Computed properties of SnPbGe2Si2 (Cm)

This crystal was built from SnGeSi (Cm; itself made from Si by substitution) by replacing 50% of the Sn by Pb in an ordered pattern.

r2SCAN: meta-GGA DFT (VASP), gave the structure
MACE-MPA-0: machine-learned potential, relaxed for itself

Computing times, on virtual CPUs of a shared Intel Xeon server
Method | k-points | One run
r2SCAN (VASP) | 8×8×3 | not given
r2SCAN (GPAW) | 8×8×3 | 8 min on 8 CPUs
rSCAN (GPAW) | 8×8×3 | 8.6 min on 8 CPUs
MACE-MPA-0 | n/a | under 1 s on 1 CPU
One run is the wall time to compute the 12-atom cell from scratch, at fixed geometry with those k-points, plus any analysis of its bands, orbitals and charges, which differs between methods.

The density of states is a broadened average over interpolated bands, and can be 20% or more from the value at the Fermi level itself.

The crystal is monoclinic, Cm (No. 8), with a = 13.911 Å, b = 4.196 Å, c = 11.969 Å, β = 115.5°. Its sites are Si 2a (0.0126, 0, 0.7652), 2a (0.3289, 0, 0.4172), 2a (0.5014, 0, 0.1276), 2a (0.0092, 0, 0.2367); Ge 2a (0.1637, 0, 0.9641), 2a (0.6521, 0, 0.0738), 2a (0.3342, 0, 0.9440), 2a (0.1637, 0, 0.4329); Sn 2a (0.4933, 0, 0.6304), 2a (0.6634, 0, 0.5643); Pb 2a (0.8376, 0, 0.2870), 2a (0.8399, 0, 0.8068).

At 0 K, MACE-MPA-0 finds no imaginary vibration in a supercell of 48 atoms. In r2SCAN it is unstable against its elements.

Property | r2SCAN | MACE-MPA-0
Formation energy (eV/atom) | 0.171 | 0.180
Volume per atom (Å³) | 26.28 | 26.64
Bulk modulus (GPa) | n/a | 52
Density of states within 0.4 eV of E_F (states/eV per atom) | 0.05 | n/a

It has no band gap in r2SCAN.